Relaxed structures: ZrN

Hydrostatic pressure was applied to ZrN. The atoms and the lattice relaxed at each pressure.

ZrN (Fm-3m), at 2.5 GPa, relaxed in PBEsol (Quantum ESPRESSO):
{"group": "Fm-3m", "cell": {"a": 4.54}, "sites": [["N", "4a", 0, 0, 0], ["Zr", "4b", 0, 0, 0.5]]}

ZrN (Fm-3m), at 2.5 GPa, relaxed in PBE (VASP):
{"group": "Fm-3m", "cell": {"a": 4.581}, "sites": [["N", "4a", 0, 0, 0], ["Zr", "4b", 0, 0, 0.5]]}

ZrN (Fm-3m), at 5 GPa, relaxed in PBEsol (Quantum ESPRESSO):
{"group": "Fm-3m", "cell": {"a": 4.527}, "sites": [["N", "4a", 0, 0, 0], ["Zr", "4b", 0, 0, 0.5]]}

ZrN (Fm-3m), at 5 GPa, relaxed in PBE (VASP):
{"group": "Fm-3m", "cell": {"a": 4.567}, "sites": [["N", "4a", 0, 0, 0], ["Zr", "4b", 0, 0, 0.5]]}

ZrN (Fm-3m), at 7.5 GPa, relaxed in PBEsol (Quantum ESPRESSO):
{"group": "Fm-3m", "cell": {"a": 4.514}, "sites": [["N", "4a", 0, 0, 0], ["Zr", "4b", 0, 0, 0.5]]}

ZrN (Fm-3m), at 7.5 GPa, relaxed in PBE (VASP):
{"group": "Fm-3m", "cell": {"a": 4.553}, "sites": [["N", "4a", 0, 0, 0], ["Zr", "4b", 0, 0, 0.5]]}

ZrN (Fm-3m), at 7.5 GPa, relaxed in r2SCAN (VASP):
{"group": "Fm-3m", "cell": {"a": 4.546}, "sites": [["N", "4a", 0, 0, 0], ["Zr", "4b", 0, 0, 0.5]]}

ZrN (Fm-3m), at 7.5 GPa, relaxed in AM05 (SIESTA):
{"group": "Fm-3m", "cell": {"a": 4.518}, "sites": [["N", "4a", 0, 0, 0], ["Zr", "4b", 0, 0, 0.5]]}
